Relaxed structures: Al4PAs3

Hydrostatic pressure was applied to Al4PAs3. The atoms and the lattice relaxed at each pressure.

Al4PAs3 (Amm2), relaxed in r2SCAN (VASP):
{"group": "Amm2", "cell": {"a": 3.977, "b": 7.955, "c": 11.247}, "sites": [["Al", "2b", 0.5, 0, 0.0046], ["Al", "2b", 0.5, 0, 0.4996], ["Al", "4d", 0, 0.2452, 0.2479], ["As", "2a", 0, 0, 0.6252], ["As", "4e", 0.5, 0.2493, 0.875], ["P", "2a", 0, 0, 0.1249]]}

Al4PAs3 (Amm2), relaxed in WC (GPAW):
{"group": "Amm2", "cell": {"a": 3.981, "b": 7.962, "c": 11.254}, "sites": [["Al", "2b", 0.5, 0, 0.0047], ["Al", "2b", 0.5, 0, 0.4997], ["Al", "4d", 0, 0.2449, 0.2478], ["As", "2a", 0, 0, 0.6254], ["As", "4e", 0.5, 0.2493, 0.875], ["P", "2a", 0, 0, 0.1247]]}

Al4PAs3 (Amm2), relaxed in LAK (VASP):
{"group": "Amm2", "cell": {"a": 4.011, "b": 8.023, "c": 11.343}, "sites": [["Al", "2b", 0.5, 0, 0.0053], ["Al", "2b", 0.5, 0, 0.4992], ["Al", "4d", 0, 0.2453, 0.2477], ["As", "2a", 0, 0, 0.6248], ["As", "4e", 0.5, 0.2491, 0.875], ["P", "2a", 0, 0, 0.1253]]}

Al4PAs3 (Amm2), at 2 GPa, relaxed in r2SCAN (VASP):
{"group": "Amm2", "cell": {"a": 3.946, "b": 7.892, "c": 11.158}, "sites": [["Al", "2b", 0.5, 0, 0.0046], ["Al", "2b", 0.5, 0, 0.4996], ["Al", "4d", 0, 0.2452, 0.2479], ["As", "2a", 0, 0, 0.6253], ["As", "4e", 0.5, 0.2492, 0.875], ["P", "2a", 0, 0, 0.1249]]}

Al4PAs3 (Amm2), at 2 GPa, relaxed in PBEsol (VASP):
{"group": "Amm2", "cell": {"a": 3.947, "b": 7.893, "c": 11.157}, "sites": [["Al", "2b", 0.5, 0, 0.0048], ["Al", "2b", 0.5, 0, 0.4997], ["Al", "4d", 0, 0.2448, 0.2478], ["As", "2a", 0, 0, 0.6255], ["As", "4e", 0.5, 0.2491, 0.875], ["P", "2a", 0, 0, 0.1246]]}

Al4PAs3 (Amm2), at 2 GPa, relaxed in WC (GPAW):
{"group": "Amm2", "cell": {"a": 3.948, "b": 7.896, "c": 11.161}, "sites": [["Al", "2b", 0.5, 0, 0.0047], ["Al", "2b", 0.5, 0, 0.4997], ["Al", "4d", 0, 0.2448, 0.2478], ["As", "2a", 0, 0, 0.6255], ["As", "4e", 0.5, 0.2491, 0.875], ["P", "2a", 0, 0, 0.1246]]}

Al4PAs3 (Amm2), at 2 GPa, relaxed in LAK (VASP):
{"group": "Amm2", "cell": {"a": 3.978, "b": 7.957, "c": 11.251}, "sites": [["Al", "2b", 0.5, 0, 0.0056], ["Al", "2b", 0.5, 0, 0.4989], ["Al", "4d", 0, 0.2455, 0.2477], ["As", "2a", 0, 0, 0.6246], ["As", "4e", 0.5, 0.2487, 0.875], ["P", "2a", 0, 0, 0.1255]]}

Al4PAs3 (Amm2), at 4 GPa, relaxed in r2SCAN (VASP):
{"group": "Amm2", "cell": {"a": 3.918, "b": 7.835, "c": 11.077}, "sites": [["Al", "2b", 0.5, 0, 0.0046], ["Al", "2b", 0.5, 0, 0.4996], ["Al", "4d", 0, 0.2451, 0.2479], ["As", "2a", 0, 0, 0.6253], ["As", "4e", 0.5, 0.2491, 0.875], ["P", "2a", 0, 0, 0.1248]]}

Al4PAs3 (Amm2), at 4 GPa, relaxed in PBEsol (VASP):
{"group": "Amm2", "cell": {"a": 3.917, "b": 7.834, "c": 11.072}, "sites": [["Al", "2b", 0.5, 0, 0.0048], ["Al", "2b", 0.5, 0, 0.4996], ["Al", "4d", 0, 0.2447, 0.2478], ["As", "2a", 0, 0, 0.6256], ["As", "4e", 0.5, 0.249, 0.875], ["P", "2a", 0, 0, 0.1245]]}

Al4PAs3 (Amm2), at 4 GPa, relaxed in WC (GPAW):
{"group": "Amm2", "cell": {"a": 3.919, "b": 7.837, "c": 11.077}, "sites": [["Al", "2b", 0.5, 0, 0.0048], ["Al", "2b", 0.5, 0, 0.4996], ["Al", "4d", 0, 0.2447, 0.2478], ["As", "2a", 0, 0, 0.6256], ["As", "4e", 0.5, 0.249, 0.875], ["P", "2a", 0, 0, 0.1245]]}

Al4PAs3 (Amm2), at 4 GPa, relaxed in LAK (VASP):
{"group": "Amm2", "cell": {"a": 3.948, "b": 7.897, "c": 11.167}, "sites": [["Al", "2b", 0.5, 0, 0.0057], ["Al", "2b", 0.5, 0, 0.4988], ["Al", "4d", 0, 0.2456, 0.2477], ["As", "2a", 0, 0, 0.6246], ["As", "4e", 0.5, 0.2485, 0.875], ["P", "2a", 0, 0, 0.1256]]}

Al4PAs3 (Amm2), at 6 GPa, relaxed in r2SCAN (VASP):
{"group": "Amm2", "cell": {"a": 3.892, "b": 7.783, "c": 11.003}, "sites": [["Al", "2b", 0.5, 0, 0.0047], ["Al", "2b", 0.5, 0, 0.4996], ["Al", "4d", 0, 0.2451, 0.2479], ["As", "2a", 0, 0, 0.6254], ["As", "4e", 0.5, 0.249, 0.875], ["P", "2a", 0, 0, 0.1247]]}

Al4PAs3 (Amm2), at 6 GPa, relaxed in PBEsol (VASP):
{"group": "Amm2", "cell": {"a": 3.89, "b": 7.78, "c": 10.995}, "sites": [["Al", "2b", 0.5, 0, 0.0049], ["Al", "2b", 0.5, 0, 0.4996], ["Al", "4d", 0, 0.2446, 0.2478], ["As", "2a", 0, 0, 0.6256], ["As", "4e", 0.5, 0.2488, 0.875], ["P", "2a", 0, 0, 0.1245]]}

Al4PAs3 (Amm2), at 6 GPa, relaxed in WC (GPAW):
{"group": "Amm2", "cell": {"a": 3.892, "b": 7.783, "c": 11.0}, "sites": [["Al", "2b", 0.5, 0, 0.0048], ["Al", "2b", 0.5, 0, 0.4996], ["Al", "4d", 0, 0.2447, 0.2478], ["As", "2a", 0, 0, 0.6256], ["As", "4e", 0.5, 0.2489, 0.875], ["P", "2a", 0, 0, 0.1245]]}

Al4PAs3 (Amm2), at 6 GPa, relaxed in LAK (VASP):
{"group": "Amm2", "cell": {"a": 3.922, "b": 7.843, "c": 11.09}, "sites": [["Al", "2b", 0.5, 0, 0.0057], ["Al", "2b", 0.5, 0, 0.4988], ["Al", "4d", 0, 0.2455, 0.2477], ["As", "2a", 0, 0, 0.6246], ["As", "4e", 0.5, 0.2484, 0.875], ["P", "2a", 0, 0, 0.1255]]}
